Relaxed structures from a DFT study of interstitial Si in InSe (R3m)

They can include metastable forms and reference structures, such as a clean host or a free molecule. Learned potentials proposed many of the starting structures, and made any amorphous part.

A periodic cell (In24Se24Si, charge +2), relaxed in r2SCAN+rVV10:
49
Lattice="-8.0384 2.3205 -8.4174 -2.0096 -8.1217 -8.4174 -10.048 1.1602 8.4174" pbc="T T T"
In -10.035 -5.795 -14.074
Se -10.064 -3.464 -12.816
Se -10.06 -5.832 -9.769
Se -6.047 -5.835 -9.788
Se -8.083 -2.31 -9.781
Se -12.165 -2.288 -9.64
In -8.048 -4.643 -8.542
In -10.024 -1.102 -8.481
In -16.065 -4.707 -8.446
In -12.062 -4.716 -8.447
In -14.048 -1.198 -8.052
In -3.962 -4.654 -5.782
In -8.075 -4.645 -5.768
In -6.032 -1.099 -5.77
In -10.117 -1.106 -5.674
In -16.076 -4.64 -5.645
In -12.042 -4.625 -5.649
In -12.067 2.276 -5.644
In -14.065 -1.17 -5.3
Se -14.051 -5.811 -4.401
Se -10.016 -5.79 -4.41
Se -6.012 -5.715 -4.43
Se -8.003 -2.323 -4.442
Se -4.06 -2.337 -4.449
Se -6.024 1.14 -4.385
Se -10.039 1.177 -4.369
Se -16.149 -2.37 -4.286
Se -11.968 -2.36 -4.28
Se -14.066 1.238 -4.278
Si -6.029 -3.486 -2.874
Se -14.083 -1.174 -1.367
Se -12.012 -4.659 -1.343
Se -10.048 -1.169 -1.344
Se -1.995 -1.125 -1.331
Se -12.056 2.284 -1.309
Se -16.075 2.355 -1.349
Se -7.912 -4.589 -1.205
Se -6.004 -1.321 -1.193
In -14.065 -3.509 -0.141
In -12.083 -0.056 -0.067
In -16.097 0.01 -0.131
In -12.031 -6.95 -0.026
In -10.068 -3.452 -0.028
In -8.086 -0.009 -0.036
In -3.976 0.023 -0.039
In -11.995 0.018 2.731
In -10.036 -3.48 2.772
In -8.027 -0.003 2.766
Se -10.035 -1.157 4.042

A periodic cell (In24Se24Si, charge +4), relaxed in r2SCAN+rVV10:
49
Lattice="-8.0384 2.3205 -8.4174 -2.0096 -8.1217 -8.4174 -10.048 1.1602 8.4174" pbc="T T T"
In -10.056 -5.811 -13.943
Se -10.026 -3.46 -12.777
Se -6.052 -5.81 -9.774
Se -8.046 -2.328 -9.767
Se -12.049 -2.135 -9.816
Se -10.089 -5.801 -9.716
In -16.092 -4.645 -8.484
In -8.036 -4.638 -8.462
In -12.126 -4.868 -8.337
In -19.842 -4.493 -8.325
In -14.211 -1.25 -8.324
In -9.918 -1.24 -8.309
In -4.023 -4.861 -5.728
In -16.085 -4.627 -5.69
In -8.001 -4.625 -5.68
In -6.205 -1.055 -5.716
In -12.057 -4.583 -5.533
In -14.09 -1.181 -5.54
In -10.049 -1.165 -5.526
In -12.05 2.313 -5.522
Se -3.996 -2.317 -4.582
Se -14.083 -5.788 -4.372
Se -10.014 -5.791 -4.415
Se -16.114 -2.339 -4.364
Se -6.03 -5.785 -4.332
Se -12.059 -2.299 -4.294
Se -8.016 -2.34 -4.334
Se -14.045 1.136 -4.304
Se -10.038 1.155 -4.302
Se -5.998 1.165 -4.348
Si -4.005 -2.314 -2.251
Se -12.068 -4.667 -1.356
Se -8.051 -4.649 -1.363
Se -10.042 -1.168 -1.37
Se -5.852 -1.246 -1.369
Se -2.151 -1.245 -1.381
Se -16.112 2.329 -1.362
Se -12.073 2.34 -1.369
Se -14.086 -1.167 -1.335
In -14.079 -3.489 -0.097
In -10.054 -3.477 -0.069
In -16.084 0.009 -0.087
In -12.089 -0.01 -0.109
In -8.258 0.072 0.057
In -4.003 0.158 0.115
In -10.04 -3.487 2.722
In -11.862 0.114 2.682
In -7.973 -0.03 2.859
Se -10.026 -1.177 4.031

A periodic cell (In24Se24Si), relaxed in r2SCAN+rVV10:
49
Lattice="-8.0384 2.3205 -8.4174 -2.0096 -8.1217 -8.4174 -10.048 1.1602 8.4174" pbc="T T T"
In -10.049 -5.579 -14.059
Se -10.089 -3.089 -12.785
Se -10.027 -5.734 -9.759
Se -6.005 -5.781 -9.744
Se -7.976 -2.298 -9.669
Se -12.053 -2.376 -9.63
In -12.047 -4.707 -8.38
In -16.023 -4.606 -8.442
In -8.017 -4.64 -8.44
In -10.029 -1.201 -8.413
In -16.019 -4.639 -5.66
In -8.047 -4.608 -5.658
In -4.223 -4.593 -5.729
In -14.083 -1.174 -5.657
In -10.122 -1.074 -5.653
In -11.964 2.237 -5.743
In -12.037 -4.698 -5.603
In -6.121 -1.066 -5.626
Se -6.092 -5.939 -4.453
Se -14.054 -5.837 -4.363
Se -16.072 -2.335 -4.366
Se -12.078 -2.326 -4.399
Se -8.166 -2.268 -4.425
Se -13.915 1.129 -4.404
Se -9.963 1.23 -4.368
Se -6.04 1.267 -4.405
Se -9.985 -5.782 -4.338
Se -4.923 -2.729 -3.927
Si -2.583 -2.835 -3.585
Se -1.994 -1.277 -1.434
Se -12.048 -4.567 -1.316
Se -8.01 -4.621 -1.331
Se -14.003 -1.064 -1.275
Se -9.994 -1.108 -1.301
Se -6.009 -1.133 -1.302
Se -12.03 2.324 -1.307
Se -16.054 2.376 -1.261
In -12.089 -6.904 -0.057
In -14.063 -3.4 -0.085
In -10.004 -3.442 -0.054
In -3.959 -0.003 -0.101
In -7.987 0.083 -0.059
In -6.035 -3.462 -0.019
In -16.017 0.057 0.006
In -11.964 0.052 0.059
In -9.931 -3.385 2.725
In -7.768 0.099 2.694
In -11.923 -0.127 2.855
Se -9.636 -1.103 3.983

A periodic cell (In24Se24Si, charge -2), relaxed in r2SCAN+rVV10:
49
Lattice="-8.0384 2.3205 -8.4174 -2.0096 -8.1217 -8.4174 -10.048 1.1602 8.4174" pbc="T T T"
In -9.801 -6.088 -13.59
Se -10.005 -3.509 -12.774
Se -10.027 -5.851 -9.763
Se -6.076 -5.723 -9.74
Se -12.083 -2.358 -9.74
Se -8.004 -2.242 -9.66
In -15.746 -4.866 -8.463
In -12.037 -4.691 -8.501
In -8.077 -4.613 -8.485
In -10.095 -1.064 -8.54
In -6.07 -1.107 -8.209
In -3.175 -7.365 -7.965
Si -18.681 -4.216 -7.356
In -3.907 -4.755 -5.829
In -10.043 -1.203 -5.766
In -12.114 -4.695 -5.708
In -8.056 -4.667 -5.714
In -16.32 -4.592 -5.715
In -14.08 -1.13 -5.723
In -5.93 -1.268 -5.434
Se -13.947 1.237 -4.581
Se -10.057 -5.828 -4.452
Se -5.982 -5.813 -4.547
Se -12.062 -2.336 -4.507
Se -14.117 -5.773 -4.444
Se -3.849 -2.47 -4.37
Se -8.1 -2.392 -4.384
Se -16.057 -2.267 -4.405
Se -10.109 1.068 -4.414
Se -5.711 0.899 -3.957
Se -12.293 -4.43 -1.568
Se -11.836 2.204 -1.56
Se -6.261 -1.358 -1.471
Se -2.084 -1.109 -1.397
Se -14.204 -0.857 -1.356
Se -8.094 -4.835 -1.302
Se -10.127 -1.358 -1.276
Se -16.238 2.48 -0.777
In -4.264 -0.094 -0.296
In -14.122 -3.214 -0.181
In -6.136 -3.593 -0.076
In -8.157 -0.108 -0.118
In -12.028 -0.011 -0.091
In -10.243 -3.894 0.005
In -3.786 0.092 2.432
In -10.045 -3.412 2.747
In -12.044 0.044 2.722
In -7.997 -0.013 2.663
Se -9.997 -1.068 4.026

A periodic cell (In24Se24Si, charge -1, atomic moments summing to 0.5 μB), relaxed in r2SCAN+rVV10:
49
Lattice="-8.0384 2.3205 -8.4174 -2.0096 -8.1217 -8.4174 -10.048 1.1602 8.4174" pbc="T T T"
In -9.81 -6.068 -13.638
Se -10.016 -3.52 -12.778
Se -10.046 -5.839 -9.767
Se -6.093 -5.72 -9.756
Se -12.089 -2.355 -9.75
Se -8.02 -2.257 -9.683
In -15.829 -4.751 -8.467
In -12.04 -4.673 -8.489
In -8.097 -4.611 -8.478
In -10.096 -1.081 -8.537
In -3.045 -7.425 -8.194
In -6.084 -1.132 -8.249
Si -18.65 -4.211 -7.379
In -3.919 -4.765 -5.814
In -10.047 -1.187 -5.757
In -16.17 -4.672 -5.666
In -12.066 -4.681 -5.697
In -8.05 -4.662 -5.704
In -14.088 -1.162 -5.715
In -5.948 -1.256 -5.477
Se -5.987 -5.836 -4.54
Se -12.059 -2.323 -4.49
Se -14.034 1.183 -4.496
Se -14.045 -5.818 -4.417
Se -10.038 -5.828 -4.423
Se -3.896 -2.489 -4.392
Se -8.094 -2.374 -4.389
Se -16.082 -2.314 -4.434
Se -10.112 1.096 -4.429
Se -5.702 0.912 -4.006
Se -12.249 -4.383 -1.627
Se -2.123 -1.151 -1.463
Se -11.921 2.225 -1.457
Se -6.178 -1.265 -1.383
Se -8.076 -4.756 -1.312
Se -10.105 -1.293 -1.307
Se -14.187 -0.92 -1.342
Se -16.263 2.474 -0.819
In -14.123 -3.273 -0.177
In -4.167 -0.025 -0.224
In -6.094 -3.547 -0.068
In -8.149 -0.07 -0.092
In -12.036 -0.037 -0.06
In -10.227 -3.777 -0.038
In -3.974 -0.002 2.558
In -10.069 -3.449 2.728
In -12.035 -0.015 2.747
In -8.04 -0.01 2.689
Se -10.002 -1.122 4.05

A periodic cell (In24Se24Si, charge +1, atomic moments summing to 0.5 μB), relaxed in r2SCAN+rVV10:
49
Lattice="-8.0384 2.3205 -8.4174 -2.0096 -8.1217 -8.4174 -10.048 1.1602 8.4174" pbc="T T T"
In -10.054 -5.815 -14.108
Se -10.055 -3.373 -12.864
Se -6.024 -5.81 -9.763
Se -10.02 -5.781 -9.705
Se -8.144 -2.316 -9.717
Se -11.959 -2.245 -9.639
In -16.069 -4.604 -8.459
In -12.034 -4.653 -8.441
In -7.993 -4.656 -8.426
In -9.991 -1.207 -8.126
In -16.09 -4.596 -5.668
In -4.066 -4.591 -5.748
In -6.013 -1.037 -5.708
In -12.073 -4.601 -5.645
In -8.023 -4.592 -5.636
In -14.056 -1.116 -5.65
In -10.03 -1.147 -5.371
Se -14.088 -5.782 -4.394
Se -10.055 -5.773 -4.395
Se -5.994 -5.759 -4.386
Se -16.091 -2.264 -4.408
Se -3.958 -2.31 -4.372
Se -14.077 1.202 -4.376
Se -6.047 1.249 -4.37
Se -12.123 -2.321 -4.302
Se -7.928 -2.292 -4.33
Se -10.044 1.257 -4.323
Si -1.991 -3.406 -2.939
Se -12.085 -4.629 -1.351
Se -14.136 -1.107 -1.362
Se -10.072 -1.136 -1.359
Se -16.046 2.404 -1.395
Se -8 -4.613 -1.332
Se -6.024 -1.129 -1.332
Se -12.047 2.384 -1.331
Se -2 -1.298 -1.22
In -12.011 -6.94 -0.081
In -10.052 -3.468 -0.128
In -14.092 -3.427 -0.108
In -12.106 0.033 -0.129
In -8.062 -0.004 -0.078
In -16.139 0.098 -0.083
In -6.037 -3.419 -0.029
In -4.044 0.026 -0.028
In -10.011 -3.464 2.649
In -12.099 0.092 2.648
In -8 0.063 2.719
In -4.025 0.039 2.771
Se -10.107 -1.142 3.978

A periodic cell (In24Se24Si, charge +3, atomic moments summing to 0.6 μB), relaxed in r2SCAN+rVV10:
49
Lattice="-8.0384 2.3205 -8.4174 -2.0096 -8.1217 -8.4174 -10.048 1.1602 8.4174" pbc="T T T"
In -10.057 -5.817 -13.995
Se -10.038 -3.474 -12.8
Se -6.054 -5.816 -9.766
Se -8.065 -2.324 -9.752
Se -10.049 -5.795 -9.741
Se -12.052 -2.202 -9.735
In -16.067 -4.651 -8.475
In -8.033 -4.637 -8.452
In -12.061 -4.804 -8.382
In -19.935 -4.55 -8.386
In -14.189 -1.228 -8.311
In -9.944 -1.235 -8.294
In -4.029 -4.855 -5.75
In -16.075 -4.638 -5.684
In -8.016 -4.63 -5.663
In -6.195 -1.072 -5.733
In -12.042 -4.611 -5.575
In -14.093 -1.176 -5.532
In -10.06 -1.169 -5.516
In -12.069 2.321 -5.52
Se -3.993 -2.325 -4.65
Se -14.072 -5.8 -4.377
Se -10.014 -5.785 -4.373
Se -16.121 -2.347 -4.361
Se -6.01 1.155 -4.369
Se -6.025 -5.774 -4.329
Se -12.069 -2.323 -4.301
Se -8.011 -2.333 -4.332
Se -14.074 1.15 -4.313
Se -10.039 1.164 -4.316
Si -4.019 -2.315 -2.257
Se -12.048 -4.658 -1.35
Se -10.035 -1.159 -1.357
Se -16.086 2.334 -1.35
Se -12.045 2.333 -1.35
Se -8.037 -4.644 -1.332
Se -14.088 -1.168 -1.33
Se -5.931 -1.204 -1.296
Se -2.111 -1.211 -1.292
In -14.073 -3.498 -0.113
In -10.048 -3.467 -0.06
In -16.09 0.009 -0.097
In -12.066 -0.008 -0.117
In -8.178 0.072 0.026
In -4.027 0.143 0.12
In -10.044 -3.479 2.73
In -11.864 0.106 2.66
In -8.016 -0.001 2.833
Se -10.044 -1.174 4.048

A periodic cell (In24Se24Si, charge +2), relaxed in r2SCAN+rVV10:
49
Lattice="-8.0384 2.3205 -8.4174 -2.0096 -8.1217 -8.4174 -10.048 1.1602 8.4174" pbc="T T T"
In -10.072 -5.808 -14.196
Se -9.978 -3.465 -12.87
Si -8.142 -4.535 -11.329
Se -12.047 -2.31 -9.746
Se -6.089 -5.773 -9.633
Se -9.921 -5.714 -9.617
Se -8.008 -2.469 -9.596
In -16.053 -4.644 -8.527
In -12.069 -4.586 -8.421
In -10.083 -1.153 -8.438
In -7.975 -4.699 -8.068
In -16.015 -4.628 -5.75
In -4.109 -4.549 -5.678
In -13.996 -1.114 -5.672
In -12.035 -4.61 -5.626
In -6.035 -1.174 -5.63
In -10.028 -1.145 -5.64
In -8.023 -4.634 -5.317
Se -14.068 -5.764 -4.384
Se -16.104 -2.307 -4.427
Se -12.038 -2.287 -4.357
Se -4.003 -2.282 -4.359
Se -14.04 1.183 -4.395
Se -9.994 1.188 -4.393
Se -6.012 1.266 -4.416
Se -10.102 -5.824 -4.28
Se -5.929 -5.825 -4.273
Se -8.028 -2.234 -4.275
Se -12.078 -4.611 -1.35
Se -8.028 -4.638 -1.354
Se -16.062 2.304 -1.36
Se -6.009 -1.17 -1.295
Se -2.003 -1.182 -1.346
Se -14.035 -1.116 -1.314
Se -10.031 -1.103 -1.344
Se -11.999 2.321 -1.318
In -10.041 -3.45 -0.131
In -6.037 -3.506 -0.05
In -14.034 -3.424 -0.061
In -3.994 -0.052 -0.018
In -16.015 0.042 -0.027
In -12.018 0.022 -0.013
In -8.015 -0.039 -0.027
In -10.008 -3.381 2.64
In -12.033 0.028 2.771
In -8.026 0.033 2.774
In -3.98 0.027 2.774
Se -10.027 -1.156 4.04
In -10.035 1.17 8.286

A periodic cell (In24Se24Si), relaxed in r2SCAN+rVV10:
49
Lattice="-8.0384 2.3205 -8.4174 -2.0096 -8.1217 -8.4174 -10.048 1.1602 8.4174" pbc="T T T"
In -10.102 -5.79 -14.06
Se -10.027 -3.452 -12.799
Se -10.026 -5.818 -9.692
Se -5.995 -5.813 -9.701
Se -12.07 -2.307 -9.669
Se -8.077 -2.357 -9.648
In -15.927 -4.915 -8.778
In -12.13 -4.659 -8.458
In -8.034 -4.691 -8.407
In -10.065 -1.16 -8.406
In -6.022 -1.214 -8.444
Si -14.661 -4.209 -6.677
In -11.72 -4.689 -5.67
In -3.99 -4.608 -5.658
In -6.002 -1.115 -5.653
In -7.937 -4.668 -5.621
In -14.142 -1.38 -5.632
In -10.015 -1.178 -5.639
In -16.637 -4.144 -5.099
Se -14.102 -5.708 -4.856
Se -5.933 -5.81 -4.356
Se -12.003 -2.388 -4.387
Se -7.979 -2.333 -4.382
Se -3.944 -2.248 -4.448
Se -14.01 1.093 -4.375
Se -10.049 1.139 -4.39
Se -9.86 -5.889 -4.269
Se -6.248 1.097 -4.162
Se -16.172 -1.825 -3.954
Se -11.827 2.173 -1.642
Se -16.117 2.225 -1.366
Se -12.011 -4.667 -1.27
Se -8.002 -4.706 -1.304
Se -9.907 -1.281 -1.326
Se -14.065 -1.211 -1.331
Se -5.981 -1.154 -1.294
Se -1.979 -1.154 -1.267
In -11.96 -0.051 -0.247
In -9.967 -3.566 0.012
In -14.029 -3.5 -0.019
In -6.057 -3.47 0.01
In -7.989 -0.009 -0.007
In -3.993 -0.007 0.003
In -18.036 3.459 -0.007
In -12.053 -0.024 2.516
In -10.046 -3.346 2.808
In -7.957 -0.045 2.788
In -4.031 -0.018 2.783
Se -10.118 -1.01 4

A periodic cell (In24Se24Si), relaxed in r2SCAN+rVV10:
49
Lattice="-8.0384 2.3205 -8.4174 -2.0096 -8.1217 -8.4174 -10.048 1.1602 8.4174" pbc="T T T"
In -10.052 -5.856 -14.175
Se -10.122 -3.607 -12.863
Se -10.014 -5.701 -9.858
Se -5.977 -5.828 -9.809
Se -8.004 -2.302 -9.752
Se -12.074 -2.246 -9.815
In -12.027 -4.589 -8.555
In -7.972 -4.644 -8.576
In -15.999 -4.603 -8.521
In -10.053 -1.163 -8.509
In -4.024 -4.67 -8.442
In -7.88 -4.501 -5.827
In -12.156 -4.448 -5.784
In -16.075 -4.646 -5.726
In -4.015 -4.581 -5.653
In -14.024 -1.157 -5.692
In -10.05 -1.154 -5.724
In -5.974 -1.106 -5.677
Se -10.025 -5.636 -4.769
Se -16.068 -2.311 -4.461
Se -8.012 -2.264 -4.45
Se -3.93 -2.212 -4.54
Se -10.041 1.164 -4.477
Se -14.042 -5.697 -4.422
Se -6.049 -5.732 -4.38
Se -12.023 -2.258 -4.371
Se -6.022 1.213 -4.433
Se -13.684 0.891 -4.067
Se -16.064 2.333 -1.38
Se -12.02 2.321 -1.354
Se -12.016 -4.593 -1.329
Se -8.051 -4.582 -1.301
Se -14.089 -1.2 -1.313
Se -10.005 -1.119 -1.314
Se -6.042 -1.103 -1.315
Se -2.07 -1.121 -1.3
In -12.097 -6.918 -0.111
In -6.009 -3.425 -0.065
In -8.003 0.149 -0.068
In -10.045 -3.399 -0.006
In -16.063 -0.022 -0.034
In -12.072 -0.02 -0.03
In -4.063 0.049 -0.002
Si -8.862 0.715 2.292
In -11.613 0.137 2.709
In -10.14 -3.518 2.784
In -4.083 0.063 2.793
In -8.148 -0.668 4.28
Se -10.641 -1.602 4.511

A periodic cell (In24Se24Si, charge -1, atomic moments summing to 0.6 μB), relaxed in r2SCAN+rVV10:
49
Lattice="-8.0384 2.3205 -8.4174 -2.0096 -8.1217 -8.4174 -10.048 1.1602 8.4174" pbc="T T T"
In -10.08 -5.847 -13.987
Se -9.99 -3.467 -12.853
Se -9.994 -5.767 -9.893
Se -5.997 -5.803 -9.812
Se -11.989 -2.358 -9.83
Se -8.031 -2.375 -9.679
In -8.018 -4.738 -8.477
In -14.063 -1.376 -8.489
In -10.065 -1.176 -8.475
In -16.064 -4.686 -8.449
In -11.876 -4.597 -8.428
In -6.023 -1.254 -8.397
In -8.175 2.303 -8.332
In -8.036 -4.773 -5.675
In -16.074 -4.708 -5.679
In -11.944 -4.68 -5.667
In -3.975 -4.656 -5.716
In -14.046 -1.383 -5.711
In -10.083 -1.186 -5.673
In -6.021 -1.258 -5.63
Si -14.095 1.091 -5.184
Se -14.012 -5.863 -4.492
Se -10.027 -5.93 -4.391
Se -5.943 -5.826 -4.445
Se -16.098 -2.421 -4.399
Se -12.024 -2.403 -4.354
Se -8.069 -2.416 -4.441
Se -3.986 -2.367 -4.382
Se -10.084 1.11 -4.355
Se -6.016 1.071 -4.394
Se -14.113 1.749 -3.083
Se -10.123 -1.279 -1.474
Se -8.047 -4.777 -1.432
Se -1.945 -1.231 -1.42
Se -12.068 -4.725 -1.298
Se -14.085 -1.194 -1.338
Se -6.034 -1.254 -1.215
Se -16.201 2.281 -1.105
Se -11.9 2.317 -1.143
In -8.168 0.021 -0.253
In -3.915 -0.016 -0.153
In -10.001 -3.561 -0.125
In -14.06 -3.5 -0.072
In -12.034 -0.098 -0.075
In -8.155 0.035 2.494
In -3.909 0.023 2.61
In -9.976 -3.526 2.669
In -12.042 -0.091 2.705
Se -10.008 -1.214 3.939

A periodic cell (In24Se24Si, charge -2), relaxed in r2SCAN+rVV10:
49
Lattice="-8.0384 2.3205 -8.4174 -2.0096 -8.1217 -8.4174 -10.048 1.1602 8.4174" pbc="T T T"
In -10.072 -5.757 -14.043
Se -10.012 -3.445 -12.792
Se -12.041 -2.253 -9.862
Se -5.961 -5.814 -9.823
Se -8.017 -2.277 -9.757
Se -10.085 -5.827 -9.616
In -12.232 -4.574 -8.597
In -16.069 -4.668 -8.477
In -7.941 -4.629 -8.537
In -10.06 -1.225 -8.456
In -4.031 -4.694 -8.361
In -8.057 2.291 -8.387
In -6.058 -1.331 -8.238
In -12.194 -4.509 -5.85
In -7.93 -4.541 -5.779
In -16.051 -4.595 -5.704
In -10.069 -1.2 -5.653
In -14 -1.029 -5.713
In -4.044 -4.598 -5.591
In -6.011 -1.153 -5.497
Si -10.08 -5.7 -5.177
Se -16.044 -2.24 -4.501
Se -10.112 1.178 -4.455
Se -14.069 -5.756 -4.428
Se -12.111 -2.289 -4.389
Se -14.13 1.244 -4.401
Se -6.016 1.248 -4.384
Se -6.044 -5.763 -4.346
Se -8.054 -2.296 -4.327
Se -3.919 -2.264 -4.338
Se -10.125 -6.062 -3.016
Se -10.17 -1.223 -1.462
Se -5.943 -1.162 -1.482
Se -12.165 2.257 -1.459
Se -12.125 -4.687 -1.268
Se -7.986 -4.611 -1.249
Se -14.127 -1.209 -1.229
Se -2.014 -1.178 -1.238
Se -16.109 2.119 -1.054
In -8.063 -0.217 -0.19
In -10.091 -3.483 -0.085
In -5.965 -3.415 -0.06
In -12.075 -0.005 -0.086
In -4.067 0.032 -0.072
In -8.053 -0.011 2.55
In -10.059 -3.417 2.697
In -12.011 0.061 2.709
In -4.106 0.078 2.734
Se -10.02 -1.121 3.967

A periodic cell (In24Se24Si, charge -2), relaxed in r2SCAN+rVV10:
49
Lattice="-8.0384 2.3205 -8.4174 -2.0096 -8.1217 -8.4174 -10.048 1.1602 8.4174" pbc="T T T"
In -9.86 -5.524 -14.226
Se -10.111 -2.458 -12.398
Se -6.049 -5.915 -9.619
Se -10.034 -5.795 -9.62
Se -8.124 -2.47 -9.586
Se -12.179 -2.294 -9.565
In -10.115 -1.034 -8.473
In -4.075 -4.705 -8.4
In -16.136 -4.648 -8.445
In -12.07 -4.646 -8.388
In -7.983 -4.773 -8.278
In -6.367 -0.987 -5.864
In -16.055 -4.849 -5.674
In -18.251 -1.906 -5.745
In -10.138 -0.829 -5.686
In -12.038 -4.617 -5.617
In -4.185 -4.436 -5.603
In -8.06 -4.548 -5.511
In -14.162 -1.15 -5.516
Se -4.434 -2.062 -4.537
Se -9.935 1.515 -4.484
Se -14.014 -5.876 -4.405
Se -16.076 -2.604 -4.357
Se -12.024 -2.261 -4.412
Se -8.23 -2.153 -4.41
Se -6.088 1.151 -4.395
Se -10.066 -5.773 -4.279
Se -17.081 0.487 -4.206
Se -13.84 1.155 -4.249
Se -6.061 -5.532 -4.117
Se -1.808 -1.566 -2.022
Se -16.035 2.358 -1.413
Se -12.145 -4.666 -1.292
Se -14.15 -1.236 -1.337
Se -12.052 2.391 -1.327
Se -8.113 -4.599 -1.21
Se -10.076 -1.088 -1.219
Se -6.039 -1.141 -1.149
In -0.232 -0.214 -0.171
In -16.16 0.046 -0.187
In -12.189 0.055 -0.131
In -10.176 -3.45 0.006
In -3.675 -0.254 0.013
In -6.145 -3.427 0.12
In -8.018 0.014 0.087
In -12.321 0.001 2.612
In -4.099 0.354 2.74
In -7.797 0.039 2.867
Si -11.233 -1.453 4.393

A periodic cell (In24Se24Si, charge -2), relaxed in r2SCAN+rVV10:
49
Lattice="-8.0384 2.3205 -8.4174 -2.0096 -8.1217 -8.4174 -10.048 1.1602 8.4174" pbc="T T T"
In -9.916 -5.903 -14.263
Se -10.141 -3.66 -12.952
Se -5.987 -5.767 -9.837
Se -10.022 -5.728 -9.812
Se -12.094 -2.262 -9.776
Se -8.084 -2.314 -9.739
In -12.049 -4.607 -8.496
In -7.996 -4.645 -8.543
In -10.095 -1.154 -8.476
In -16.082 -4.817 -8.386
In -7.927 -4.586 -5.785
In -12.105 -4.564 -5.717
In -4.005 -4.537 -5.687
In -10.081 -1.173 -5.697
In -13.965 -1.059 -5.661
In -6.062 -1.033 -5.732
In -15.943 -4.217 -5.578
Se -10.002 -5.84 -4.712
Se -4.055 -2.167 -4.634
Se -8.052 -2.31 -4.467
Se -9.913 1.169 -4.539
Se -5.927 1.252 -4.452
Se -14.011 -5.73 -4.36
Se -5.992 -5.72 -4.41
Se -12.032 -2.317 -4.36
Se -16.103 -1.578 -4.187
Se -13.525 1.066 -4.188
Se -16.063 2.237 -1.586
Se -12.001 -4.611 -1.353
Se -11.963 2.352 -1.407
Se -8.043 -4.682 -1.259
Se -14.08 -1.176 -1.299
Se -9.994 -1.125 -1.302
Se -6.04 -1.113 -1.279
Se -2.053 -1.134 -1.321
In -14.044 -3.503 -0.05
In -16.107 0.03 -0.086
In -12.066 0.055 -0.063
In -4.024 0.081 -0.056
In -6.062 -3.473 -0.026
In -10.008 -3.439 -0.039
In -8.011 0.129 0.002
Si -8.838 0.467 2.414
In -10.233 -3.435 2.737
In -3.928 0.102 2.717
In -11.625 0.201 2.661
In -8.275 -1.172 4.336
Se -11.02 -1.613 4.438
In -9.979 1.136 8.215

A periodic cell (In64Se64Si, charge +1, atomic moments summing to 0.5 μB), relaxed in r2SCAN+rVV10:
129
Lattice="-16.0767 0 0 -8.0384 -13.9229 0 -8.0384 -4.641 16.8348" pbc="T T T"
In -20.118 -7.012 0.021
In -6.059 -3.483 0.014
In -18.094 -3.51 0.296
In -14.059 -10.451 2.75
In -12.039 -6.963 2.75
In -10.035 -3.48 2.745
In -24.082 -13.924 2.786
In -20.081 -13.92 2.758
In -16.061 -13.927 2.761
In -12.052 -13.928 2.788
In -22.095 -10.446 2.755
In -18.067 -10.447 2.766
In -10.031 -10.444 2.755
In -20.082 -6.997 2.809
In -16.067 -6.967 2.781
In -8.027 -6.964 2.764
In -14.058 -3.475 2.765
In -6.036 -3.475 2.802
In -18.083 -3.49 3.052
Se -20.085 -11.602 4.028
Se -16.059 -11.612 4.033
Se -12.045 -11.596 4.026
Se -8.026 -11.599 4.036
Se -14.046 -8.131 4.018
Se -10.04 -8.126 4.029
Se -12.046 -4.642 4.015
Se -8.049 -4.65 4.043
Se -10.036 -1.166 4.022
Se -10.032 -15.019 4.108
Se -18.053 -8.14 4.067
Se -6.038 -8.14 4.05
Se -16.001 -4.68 4.108
Se -4.075 -4.687 4.117
Se -14.036 -1.17 4.05
Se -6.022 -1.154 4.063
Se -24.099 -13.927 7.101
Se -20.094 -13.921 7.105
Se -16.079 -13.914 7.109
Se -12.067 -13.917 7.098
Se -22.084 -10.454 7.086
Se -10.04 -10.452 7.075
Se -18.082 -10.441 7.111
Se -14.086 -10.45 7.086
Se -20.067 -6.977 7.085
Se -16.071 -6.963 7.119
Se -12.056 -6.954 7.076
Se -8.002 -6.944 7.071
Se -18.085 -3.478 7.116
Se -14.061 -3.472 7.122
Se -10.049 -3.448 7.083
Se -6.035 -3.448 7.082
In -12.06 -9.289 8.301
In -8.022 -9.273 8.304
In -22.06 -5.772 8.344
In -10.026 -5.784 8.293
In -20.088 -16.23 8.385
In -22.097 -12.761 8.38
In -18.088 -12.758 8.38
In -14.069 -12.759 8.381
In -10.043 -12.772 8.351
In -20.091 -9.281 8.379
In -16.076 -9.283 8.385
In -18.087 -5.801 8.383
In -14.055 -5.801 8.361
In -16.076 -2.313 8.387
In -8.038 -2.309 8.379
In -4.026 -2.31 8.373
In -26.135 -12.813 11.147
In -24.069 -9.296 11.083
In -12.098 -9.315 11.078
In -22.066 -5.752 11.139
In -10.031 -5.732 11.068
In -28.126 -16.232 11.161
In -24.115 -16.232 11.178
In -20.085 -16.227 11.175
In -16.067 -16.231 11.169
In -22.102 -12.758 11.169
In -18.087 -12.752 11.167
In -14.066 -12.761 11.172
In -20.092 -9.267 11.167
In -16.076 -9.277 11.174
In -18.089 -5.792 11.171
In -14.118 -5.756 11.158
Se -24.114 -13.911 12.45
Se -16.078 -13.914 12.443
Se -22.114 -10.427 12.439
Se -18.087 -10.432 12.444
Se -14.051 -10.431 12.446
Se -10.041 -10.397 12.392
Se -12.005 -6.982 12.396
Se -8.083 -6.981 12.403
Se -20.096 -6.949 12.44
Se -18.085 -3.474 12.444
Se -10.038 -3.49 12.445
Se -6.013 -3.46 12.442
Se -20.094 -13.913 12.45
Se -12.057 -13.92 12.452
Se -16.068 -6.955 12.451
Se -14.056 -3.47 12.455
Si -10.058 -8.079 13.906
Se -24.108 -16.252 15.524
Se -20.082 -16.264 15.526
Se -16.072 -16.25 15.518
Se -28.124 -16.244 15.531
Se -26.142 -12.771 15.54
Se -22.114 -12.758 15.528
Se -18.084 -12.768 15.533
Se -14.067 -12.772 15.531
Se -20.112 -9.281 15.522
Se -16.065 -9.29 15.532
Se -22.097 -5.784 15.518
Se -18.074 -5.803 15.528
Se -14.06 -5.824 15.538
Se -24.2 -9.234 15.618
Se -10.034 -5.917 15.643
Se -11.986 -9.262 15.654
In -20.129 -18.559 16.828
In -32.113 -18.536 16.827
In -26.112 -15.099 16.811
In -22.098 -15.094 16.794
In -18.075 -15.089 16.802
In -14.062 -15.09 16.8
In -24.131 -11.655 16.818
In -20.091 -11.603 16.799
In -16.071 -11.609 16.811
In -22.077 -8.078 16.805
In -18.082 -8.125 16.791
In -20.075 -4.635 16.803
In -16.069 -4.643 16.807
